Crystal record: SrCa6Si (P4/mmm)

This crystal was built from SrCa6Pb (P4/mmm; itself made from Ca3Pb by substitution) by replacing Pb by Si.

How was it computed?
Quantum ESPRESSO relaxed the cell in PBEsol, with GBRV 1.5 ultrasoft PBEsol pseudopotentials, cutoffs of 60 Ry for the orbitals and 480 Ry for the density, and Gaussian smearing of 0.1 eV. A copy was also relaxed with the machine-learned potential SevenNet-0.

Computing times, on virtual CPUs of a shared server
Method | k-points | One run
PBEsol (Quantum ESPRESSO) | 7×7×3 | 1.7 min on 8 CPUs
SevenNet-0 | n/a | under 1 s on 1 CPU
One run is the wall time to compute the 8-atom cell from scratch, at fixed geometry with those k-points, plus any analysis of its bands, orbitals and charges, which differs between methods.

A machine-learned potential finds that this structure, once disturbed, distorts and gains at least 99 meV per atom. The density of states is a broadened average over interpolated bands, and can be 20% or more from the value at the Fermi level itself. A review of the runs doubts the density of states, as the k-mesh, or the interpolation on it, may be too coarse.

Where are the atoms?
data_SrCa6Si
_symmetry_space_group_name_H-M 'P4/mmm'
_symmetry_Int_Tables_number 123
_cell_length_a 5.142
_cell_length_b 5.142
_cell_length_c 10.49
_cell_angle_alpha 90
_cell_angle_beta 90
_cell_angle_gamma 90
loop_
_atom_site_label
_atom_site_fract_x
_atom_site_fract_y
_atom_site_fract_z
Ca1 0.5 0.5 0
Ca2 0 0.5 0.2893
Ca3 0.5 0.5 0.5
Sr1 0 0 0
Si1 0 0 0.5

What is known of its stability?
At 0 K, SevenNet-0 finds a vibration that is very soft or unstable.

What does the calculation predict?
Property | Method and value
Formation energy (eV/atom) | PBEsol gives −0.033, SevenNet-0 gives −0.045
Volume per atom (Å³) | PBEsol gives 34.66, SevenNet-0 gives 36.50
Bulk modulus (GPa) | SevenNet-0 gives 17
Density of states at E_F (states/eV per atom) | PBEsol gives 0.83

It has no band gap in PBEsol.